Relaxed structures: PtB

The outermost plane of Pt on both faces of a (11-20) film of PtB was replaced by Ni, Pd or Ag. The film has 24 atoms in its cell. They relaxed, at the in-plane lattice that an earlier step gave it.

A (11-20) film of PtB, about 9 Å thick, relaxed in PBEsol:
24
Lattice="5.5951 0 0 0 5.3147 0 0 0 20.6712" pbc="T T F"
B 2.366 0.824 6.573
B 3.229 4.491 6.573
Pt 4.423 0.82 6.664
Pt 1.172 4.495 6.664
Pt 1.128 1.797 7.908
Pt 4.467 3.518 7.908
B 3.251 1.803 8.069
B 2.344 3.512 8.069
B 2.298 0.888 9.524
B 3.297 4.427 9.524
Pt 4.436 0.895 9.618
Pt 1.159 4.42 9.618
Pt 1.159 1.762 11.053
B 3.297 1.769 11.147
B 2.298 3.545 11.147
Pt 4.436 3.552 11.053
B 2.344 0.854 12.602
B 3.251 4.46 12.602
Pt 4.467 0.86 12.764
Pt 1.128 4.454 12.764
Pt 1.172 1.837 14.007
Pt 4.423 3.477 14.007
B 3.229 1.834 14.098
B 2.366 3.481 14.098

A (11-20) film of PtB, about 9 Å thick, relaxed in r2SCAN:
24
Lattice="5.5951 0 0 0 5.3147 0 0 0 20.6712" pbc="T T F"
B 2.347 0.815 6.501
B 3.248 4.5 6.501
Pt 4.406 0.853 6.58
Pt 1.189 4.461 6.58
Pt 1.139 1.79 7.852
Pt 4.456 3.525 7.852
B 3.267 1.795 8.043
B 2.328 3.519 8.043
B 2.284 0.885 9.496
B 3.311 4.429 9.496
Pt 4.424 0.906 9.619
Pt 1.171 4.408 9.619
Pt 1.171 1.751 11.052
Pt 4.424 3.564 11.052
B 3.311 1.772 11.176
B 2.284 3.543 11.176
B 2.328 0.862 12.628
B 3.267 4.453 12.628
Pt 4.456 0.868 12.819
Pt 1.139 4.447 12.819
Pt 1.189 1.804 14.091
Pt 4.406 3.511 14.091
B 3.248 1.842 14.17
B 2.347 3.473 14.17

A (11-20) film of PtB, about 9 Å thick, with Ni for the outermost Pt, relaxed in PBEsol:
24
Lattice="5.5951 0 0 0 5.3147 0 0 0 20.5249" pbc="T T F"
B 2.457 0.768 6.714
B 3.138 4.546 6.714
Ni 4.438 0.674 6.887
Ni 1.157 4.641 6.887
Pt 1.095 1.784 7.877
B 3.259 1.816 7.936
B 2.336 3.499 7.936
Pt 4.5 3.531 7.877
B 2.294 0.869 9.468
Pt 4.434 0.93 9.525
Pt 1.161 4.385 9.525
B 3.302 4.446 9.468
Pt 1.161 1.727 11
Pt 4.434 3.587 11
B 3.302 1.788 11.057
B 2.294 3.526 11.057
B 2.336 0.841 12.589
Pt 4.5 0.874 12.648
Pt 1.095 4.441 12.648
B 3.259 4.473 12.589
Ni 1.157 1.983 13.637
Ni 4.438 3.331 13.637
B 3.138 1.889 13.81
B 2.457 3.426 13.81

A (11-20) film of PtB, about 9 Å thick, with Ni for the outermost Pt, relaxed in r2SCAN:
24
Lattice="5.5951 0 0 0 5.3147 0 0 0 20.5249" pbc="T T F"
B 2.461 0.768 6.676
B 3.134 4.547 6.676
Ni 4.431 0.681 6.848
Ni 1.164 4.634 6.848
Pt 1.095 1.777 7.838
Pt 4.5 3.538 7.838
B 3.255 1.818 7.902
B 2.34 3.496 7.902
B 2.282 0.866 9.461
Pt 4.421 0.945 9.508
Pt 1.174 4.37 9.508
B 3.313 4.448 9.461
Pt 1.174 1.713 11.017
Pt 4.421 3.602 11.017
B 3.313 1.791 11.064
B 2.282 3.524 11.064
B 2.34 0.839 12.623
B 3.255 4.476 12.623
Pt 4.5 0.881 12.687
Pt 1.095 4.434 12.687
Ni 1.164 1.977 13.676
Ni 4.431 3.338 13.676
B 3.134 1.89 13.849
B 2.461 3.425 13.849

A (11-20) film of PtB, about 9 Å thick, with Pd for the outermost Pt, relaxed in PBEsol:
24
Lattice="5.5951 0 0 0 5.3147 0 0 0 20.5249" pbc="T T F"
B 2.37 0.795 6.602
Pd 4.458 0.834 6.609
Pd 1.137 4.481 6.609
B 3.225 4.52 6.602
Pt 1.121 1.794 7.879
Pt 4.474 3.521 7.879
B 3.242 1.808 7.979
B 2.353 3.507 7.979
B 2.297 0.881 9.474
Pt 4.436 0.902 9.519
Pt 1.16 4.412 9.519
B 3.298 4.434 9.474
Pt 1.16 1.755 11.006
Pt 4.436 3.56 11.006
B 3.298 1.776 11.051
B 2.297 3.538 11.051
B 2.353 0.85 12.546
B 3.242 4.465 12.546
Pt 4.474 0.864 12.646
Pt 1.121 4.451 12.646
Pd 1.137 1.823 13.916
B 3.225 1.862 13.923
B 2.37 3.452 13.923
Pd 4.458 3.492 13.916

A (11-20) film of PtB, about 9 Å thick, with Pd for the outermost Pt, relaxed in r2SCAN:
24
Lattice="5.5951 0 0 0 5.3147 0 0 0 20.5249" pbc="T T F"
B 2.355 0.787 6.535
Pd 4.452 0.868 6.52
Pd 1.143 4.446 6.52
B 3.24 4.528 6.535
Pt 1.132 1.787 7.832
Pt 4.463 3.528 7.832
B 3.256 1.799 7.945
B 2.34 3.516 7.945
B 2.282 0.88 9.456
Pt 4.423 0.914 9.508
Pt 1.172 4.4 9.508
B 3.313 4.435 9.456
Pt 1.172 1.743 11.017
Pt 4.423 3.572 11.017
B 3.313 1.777 11.069
B 2.282 3.537 11.069
B 2.34 0.859 12.58
B 3.256 4.456 12.58
Pt 4.463 0.871 12.693
Pt 1.132 4.444 12.693
Pd 1.143 1.789 14.005
B 3.24 1.871 13.99
B 2.355 3.444 13.99
Pd 4.452 3.526 14.005

A (11-20) film of PtB, about 9 Å thick, with Ag for the outermost Pt, relaxed in PBEsol:
24
Lattice="5.5951 0 0 0 5.3147 0 0 0 20.5249" pbc="T T F"
Ag 5.007 1.238 6.162
Ag 0.588 4.077 6.162
B 1.976 0.235 7.233
B 3.619 5.08 7.233
B 3.278 1.413 7.743
B 2.317 3.902 7.743
Pt 1.227 2.008 8.036
Pt 4.368 3.306 8.036
Pt 4.459 0.829 9.473
B 2.31 0.937 9.532
B 3.285 4.378 9.532
Pt 1.136 4.485 9.473
B 3.285 1.72 10.993
B 2.31 3.594 10.993
Pt 1.136 1.828 11.052
Pt 4.459 3.487 11.052
Pt 4.368 0.649 12.489
Pt 1.227 4.666 12.489
B 2.317 1.244 12.782
B 3.278 4.07 12.782
B 3.619 2.423 13.292
B 1.976 2.892 13.292
Ag 0.588 1.419 14.363
Ag 5.007 3.895 14.363

A (11-20) film of PtB, about 9 Å thick, with Ag for the outermost Pt, relaxed in r2SCAN:
24
Lattice="5.5951 0 0 0 5.3147 0 0 0 20.5249" pbc="T T F"
Ag 5.02 1.259 6.064
Ag 0.575 4.055 6.064
B 1.991 0.253 7.152
B 3.604 5.062 7.152
B 3.293 1.388 7.718
B 2.302 3.927 7.718
Pt 1.237 2.006 7.993
Pt 4.358 3.309 7.993
Pt 4.449 0.833 9.463
B 2.297 0.944 9.525
B 3.298 4.371 9.525
Pt 1.146 4.481 9.463
B 3.298 1.713 11
B 2.297 3.601 11
Pt 1.146 1.824 11.062
Pt 4.449 3.491 11.062
Pt 4.358 0.652 12.532
Pt 1.237 4.663 12.532
B 2.302 1.27 12.807
B 3.293 4.045 12.807
B 3.604 2.404 13.373
B 1.991 2.91 13.373
Ag 0.575 1.398 14.461
Ag 5.02 3.917 14.461
